Relaxed structures from a DFT study of Ru on C's site in SiC (F-43m)

They can include metastable forms and reference structures, such as a clean host or a free molecule. Learned potentials proposed many of the starting structures, and made any amorphous part.

A periodic cell (C35RuSi36), relaxed in DD-RSH-CAM:
72
Lattice="0 -4.3567 8.7134 8.7134 0 4.3567 -4.3567 8.7134 0" pbc="T T T"
Ru 1.087 1.094 1.088
C -1.141 3.325 1.085
Si -2.211 4.394 2.187
Si 0.027 6.497 2.18
Si 2.336 -0.154 2.334
Si -0.156 2.337 2.332
C 1.082 -1.136 3.324
C -1.135 1.092 3.321
C 3.326 1.096 3.316
C 1.098 3.319 3.313
C -1.091 5.445 3.282
C 3.265 5.438 3.263
C 1.091 7.61 3.265
Si 0 0.008 4.365
Si 4.396 -0.002 4.383
Si 2.185 2.189 4.354
Si 6.531 2.186 4.359
Si -0.005 4.375 4.389
Si 4.356 4.363 4.355
Si -2.176 6.511 4.396
Si 2.16 6.501 4.352
C 3.281 -1.087 5.447
C 1.091 1.111 5.425
C 3.276 3.273 5.446
C 1.098 5.443 5.447
C 5.427 5.468 5.448
C 5.467 1.096 5.463
C -1.095 3.271 5.453
C -3.274 5.43 5.468
C 3.215 7.579 5.454
Si -0.005 -2.177 6.531
Si 2.186 0.035 6.5
Si 6.542 0.01 6.542
Si -0.002 2.182 6.532
Si 4.365 2.19 6.535
Si -2.186 4.352 6.544
Si 2.184 4.355 6.538
Si 0.035 6.543 6.516
Si 4.348 6.541 6.54
C 5.452 -1.084 7.621
C 1.084 -1.037 7.567
C -1.09 1.091 7.62
C 3.276 1.096 7.613
C -3.27 3.214 7.581
C 1.091 3.263 7.619
C 5.439 3.28 7.633
C -1.043 5.439 7.571
C 3.263 5.446 7.63
Si 2.334 -2.024 8.553
Si 6.533 -2.174 8.712
Si 0.001 0.006 8.709
Si 4.386 0.024 8.701
Si -2.184 2.173 8.714
Si 2.178 2.172 8.704
Si 6.51 2.194 8.745
Si -0.001 4.353 8.704
Si 4.347 4.359 8.721
C 5.428 -3.268 9.783
C 7.619 -1.086 9.802
C 3.322 -1.046 9.802
C 1.106 1.066 9.796
C 5.442 1.092 9.806
C -1.039 3.212 9.795
C 3.256 3.259 9.797
Si 4.366 -2.177 10.886
Si 2.185 -0.007 10.885
Si 6.535 0.003 10.894
Si 4.345 2.148 10.868
Si 2.144 4.35 10.859
C 7.566 -3.261 11.931
C 5.445 -1.083 11.982
Si 4.196 4.203 12.916

A periodic cell (C35RuSi36, charge -2), relaxed in DD-RSH-CAM:
72
Lattice="0 -4.3567 8.7134 8.7134 0 4.3567 -4.3567 8.7134 0" pbc="T T T"
C -1.151 3.296 1.109
Si 2.197 -0.037 2.22
Si -0.041 2.208 2.225
Si 2.16 4.329 2.205
Si -2.207 4.367 2.195
Si 0.001 6.498 2.195
C 1.071 -1.117 3.3
C -1.116 1.089 3.307
C 3.295 1.074 3.323
C 1.071 3.295 3.326
C -1.104 5.43 3.289
C 3.252 5.433 3.276
C 1.083 7.599 3.273
Si 4.315 8.678 4.336
Si -0.012 -0.006 4.368
Si 4.368 -0.014 4.37
Si 2.172 2.179 4.359
Si 6.526 2.174 4.37
Si -0.016 4.357 4.394
Si 4.345 4.354 4.36
Si -2.191 6.522 4.37
Si 2.172 6.519 4.365
C 3.262 -1.098 5.416
C 1.08 1.096 5.444
C 3.241 7.6 5.448
C 5.45 1.079 5.473
C -1.106 3.257 5.457
C 3.264 3.267 5.451
C -3.282 5.428 5.469
C 1.09 5.449 5.456
C 5.419 5.452 5.461
Si 4.365 -2.156 6.538
Si 2.2 0.01 6.523
Si -0.015 2.175 6.547
Si 4.355 2.192 6.544
Si 2.169 4.347 6.548
Si 4.336 6.54 6.547
Si -0.03 -2.2 6.554
Si 6.556 -0.003 6.552
Si -2.208 4.323 6.559
C 1.009 -1.059 7.59
C 5.489 -1.099 7.629
C -1.104 1.083 7.634
C 3.265 1.124 7.625
C -3.3 3.209 7.602
C 1.079 3.253 7.635
C 5.438 3.266 7.643
C -1.061 5.362 7.586
C 3.257 5.429 7.64
Si 2.673 -1.683 8.217
Si 6.531 -2.186 8.722
Si -0.026 -0.014 8.734
Si 4.364 -0.005 8.684
Si -2.194 2.174 8.721
Si 2.17 2.174 8.716
Si 6.526 2.175 8.731
Si -0.029 4.324 8.73
Si 4.341 4.34 8.73
Ru 1.404 -2.939 9.485
C 5.416 -3.284 9.798
C 7.609 -1.103 9.813
C 1.092 1.058 9.812
C 5.436 1.083 9.806
C -1.069 3.203 9.827
C 3.248 3.251 9.813
C 3.303 -1.067 9.883
Si 4.343 -2.201 10.916
Si 6.523 -0.009 10.902
Si 4.34 2.147 10.887
Si 2.145 4.339 10.888
C 7.56 -3.286 11.957
C 5.439 -1.097 11.995

A periodic cell (C35RuSi36, charge +4), relaxed in DD-RSH-CAM:
72
Lattice="0 -4.3567 8.7134 8.7134 0 4.3567 -4.3567 8.7134 0" pbc="T T T"
C -1.163 3.32 1.05
Ru 1.657 1.658 1.706
Si -2.245 4.4 2.181
Si 0.052 6.482 2.175
Si 2.361 -0.367 2.342
Si -0.367 2.359 2.346
C 3.206 1.127 3.205
C 1.136 3.208 3.205
C 1.053 -1.154 3.309
C -1.171 1.051 3.31
C -1.091 5.432 3.258
C 3.272 5.45 3.27
C 1.087 7.623 3.254
Si 6.512 2.167 4.333
Si 2.198 6.547 4.343
Si -0.016 -0.009 4.373
Si 4.373 -0.041 4.362
Si 2.181 2.188 4.428
Si -0.043 4.355 4.368
Si 4.352 4.354 4.353
Si -2.184 6.478 4.401
C 3.261 -1.098 5.427
C 1.07 1.096 5.423
C 5.417 1.09 5.42
C -1.098 3.244 5.433
C 3.276 3.266 5.448
C 1.124 5.412 5.389
C 5.419 5.46 5.43
C -3.283 5.418 5.454
C 3.275 7.646 5.458
Si -0.027 -2.191 6.503
Si 2.176 0.035 6.485
Si 6.502 -0.015 6.512
Si -0.009 2.172 6.539
Si 4.352 2.176 6.534
Si -2.193 4.33 6.518
Si 2.181 4.341 6.532
Si 0.039 6.518 6.47
Si 4.324 6.514 6.526
C 1.054 -1.051 7.546
C -1.031 5.4 7.547
C 5.428 -1.112 7.613
C -1.099 1.076 7.605
C 3.253 1.074 7.613
C -3.255 3.275 7.638
C 1.091 3.253 7.61
C 5.432 3.262 7.622
C 3.253 5.434 7.615
Si 2.312 -2.055 8.368
Si 0.033 -4.318 8.735
Si 6.539 -2.191 8.7
Si -0.008 0.015 8.693
Si 4.355 -0.001 8.657
Si -2.189 2.149 8.689
Si 2.182 2.18 8.703
Si 6.458 2.171 8.749
Si 0.037 4.341 8.703
Si 4.335 4.348 8.71
C 5.462 -3.284 9.796
C 3.184 -1.19 9.85
C 7.607 -1.097 9.787
C 5.385 1.044 9.829
C 1.102 1.064 9.778
C -1.031 3.191 9.76
C 3.264 3.259 9.801
Si 4.436 -2.191 10.884
Si 6.53 -0.018 10.885
Si 2.188 0.065 10.889
Si 4.34 2.192 10.902
Si 2.201 4.348 10.894
C 7.638 -3.255 11.995
C 5.439 -1.088 11.978

A periodic cell (C35RuSi36, charge -1, net moment 1 μB), relaxed in DD-RSH-CAM:
72
Lattice="0 -4.3567 8.7134 8.7134 0 4.3567 -4.3567 8.7134 0" pbc="T T T"
C -1.148 3.301 1.104
Si 2.219 -0.063 2.245
Si -0.066 2.223 2.243
Si 2.162 4.338 2.196
Si -2.208 4.373 2.193
Si 0.005 6.5 2.192
C 1.074 -1.123 3.309
C -1.124 1.086 3.31
C 3.3 1.079 3.321
C 1.077 3.298 3.318
C -1.102 5.435 3.289
C 3.256 5.432 3.272
C 1.083 7.603 3.275
Si 4.288 8.652 4.319
Si -0.014 -0.005 4.365
Si 4.375 -0.009 4.376
Si 2.176 2.185 4.354
Si 6.527 2.177 4.368
Si -0.014 4.358 4.386
Si 4.348 4.355 4.363
Si -2.19 6.517 4.379
Si 2.172 6.515 4.36
C 3.265 -1.097 5.44
C 1.075 1.107 5.431
C 1.099 5.439 5.445
C 5.453 1.082 5.471
C -1.102 3.264 5.458
C 3.267 3.265 5.454
C -3.282 5.426 5.469
C 5.42 5.456 5.459
C 3.23 7.593 5.455
Si -0.025 -2.201 6.545
Si 2.179 0.035 6.498
Si 6.546 -0.002 6.55
Si -0.015 2.177 6.544
Si 4.358 2.185 6.542
Si 2.175 4.346 6.546
Si 0.033 6.537 6.511
Si 4.339 6.538 6.548
Si -2.208 4.331 6.554
C 5.458 -1.098 7.63
C 1.034 -1.045 7.575
C -1.099 1.082 7.632
C 3.265 1.098 7.625
C -3.291 3.211 7.602
C 1.082 3.254 7.632
C 5.435 3.268 7.641
C -1.049 5.388 7.576
C 3.256 5.434 7.638
Si 2.603 -1.755 8.286
Si 6.527 -2.186 8.722
Si -0.02 -0.008 8.734
Si 4.389 0.024 8.708
Si -2.192 2.171 8.721
Si 2.169 2.169 8.717
Si 6.526 2.183 8.734
Si -0.019 4.331 8.729
Si 4.34 4.345 8.728
Ru 1.348 -3.002 9.541
C 5.419 -3.282 9.796
C 7.609 -1.1 9.811
C 1.093 1.061 9.81
C 5.446 1.094 9.814
C -1.064 3.206 9.818
C 3.249 3.251 9.81
C 3.317 -1.052 9.856
Si 4.352 -2.2 10.91
Si 6.527 -0.008 10.905
Si 4.341 2.151 10.888
Si 2.146 4.341 10.884
C 7.562 -3.28 11.954
C 5.437 -1.095 11.991
